Relaxed structures: CrSe2

In CrSe2, every Cr atom was replaced by Ti, Hf, Ta or Pt. Each began in the structure of CrSe2, and the atoms and the lattice relaxed within its symmetry.

CrSe2 (P-3m1), spin-polarized, relaxed in LDA (VASP):
{"group": "P-3m1", "cell": {"a": 3.402, "c": 5.473}, "sites": [["Cr", "1a", 0, 0, 0], ["Se", "2d", "1/3", "2/3", 0.7386]]}

TaSe2 (P-3m1), relaxed in r2SCAN+rVV10 (our DFT code):
{"group": "P-3m1", "cell": {"a": 3.486, "c": 6.306}, "sites": [["Se", "2d", "1/3", "2/3", 0.7407], ["Ta", "1a", 0, 0, 0]]}

PtSe2 (P-3m1), held on the lattice of CrSe2, relaxed in r2SCAN+rVV10 (our DFT code):
{"group": "P-3m1", "cell": {"a": 3.517, "c": 5.671}, "sites": [["Pt", "1a", 0, 0, 0], ["Se", "2d", "1/3", "2/3", 0.7508]]}

PtSe2 (P-3m1), held on the lattice of CrSe2, relaxed in rVV10 (our DFT code):
{"group": "P-3m1", "cell": {"a": 3.555, "c": 5.714}, "sites": [["Pt", "1a", 0, 0, 0], ["Se", "2d", "1/3", "2/3", 0.7439]]}

PtSe2 (P-3m1), held on the lattice of CrSe2, relaxed in LDA (VASP):
{"group": "P-3m1", "cell": {"a": 3.402, "c": 5.473}, "sites": [["Pt", "1a", 0, 0, 0], ["Se", "2d", "1/3", "2/3", 0.7305]]}
